MgCaSe2 (R3m)

MgCaSe2 was built from MgZnSe2 (R3m) by replacing Zn by Ca.

Method
r2SCAN: meta-GGA DFT (our DFT code), gave the structure
HSE06: hybrid DFT (VASP), at the r2SCAN geometry
PBEsol: plane-wave DFT (our DFT code), relaxed for itself

Computing times, on virtual CPUs of a shared AMD EPYC server
Method | k-points | One run
r2SCAN (our DFT code) | 8×8×8 | 69 s on 1 CPU
r2SCAN (VASP) | 8×8×8 | not given
PBEsol (our DFT code) | 8×8×8 | 36 s on 1 CPU
mBJ (VASP) | 8×8×8 | not given
HSE06 (VASP) | 4×4×4 | not given
DD-PBE0+SOC (our DFT code) | 4×4×4 | 3.9 min on 2 CPUs
One run is the wall time to compute the 4-atom cell from scratch, at fixed geometry with those k-points, plus any analysis of its bands, orbitals and charges, which differs between methods. One run of DD-PBE0+SOC (our DFT code) leaves out the run for its permittivity.

For the thermal conductivity, force constants were fitted to randomly displaced supercells, with k-meshes of their own, for the phonons' Boltzmann equation with three-phonon, four-phonon and isotope scattering. The crystal is perfect, ordered and at its 0 K volume, and conduction and scattering by electrons are left out. With r2SCAN or PBEsol, half of about 90 measured crystals came within a fifth and nine in ten within a factor of 2, not counting the softest and most anharmonic, for which no value is given. A random alloy can conduct several times less than an ordered one, and tens of times less if its masses differ widely. A learned potential lacks long-range dipole forces, and is typically 10 to 25% from DFT.

Properties
Band gap (eV): r2SCAN gives 3.10, HSE06 gives 3.44, PBEsol gives 2.45
Formation energy (eV/atom): r2SCAN gives −1.696, PBEsol gives −1.431
Volume per atom (Å³): r2SCAN gives 30.60, PBEsol gives 30.11
Mean lattice thermal conductivity at 300 K (W/(m K)): r2SCAN gives 5.78, PBEsol gives 3.74

In r2SCAN the gap is indirect; the valence edge is mainly Se p; the conduction edge is mainly Mg s and Se s. The cohesive energies that follow leave out zero-point motion and spin-orbit coupling. Auxiliary-field quantum Monte Carlo (AFQMC, in our DFT code with VASP) gives a cohesive energy of 3.84 ± 0.05 eV/atom at the r2SCAN geometry, while PBEsol gives 3.89, r2SCAN gives 3.92, Hartree-Fock gives 2.79 and the RPA on Hartree-Fock's orbitals gives 3.64.

Stability
At 0 K, r2SCAN finds no imaginary vibration at the zone centre.

Structure
data_MgCaSe2
_symmetry_space_group_name_H-M 'R3m'
_symmetry_Int_Tables_number 160
_cell_length_a 4.384
_cell_length_b 4.384
_cell_length_c 22.061
_cell_angle_alpha 90
_cell_angle_beta 90
_cell_angle_gamma 120
loop_
_atom_site_label
_atom_site_fract_x
_atom_site_fract_y
_atom_site_fract_z
Mg1 0 0 0.9992
Ca1 0 0 0.4987
Se1 0 0 0.8832
Se2 0 0 0.369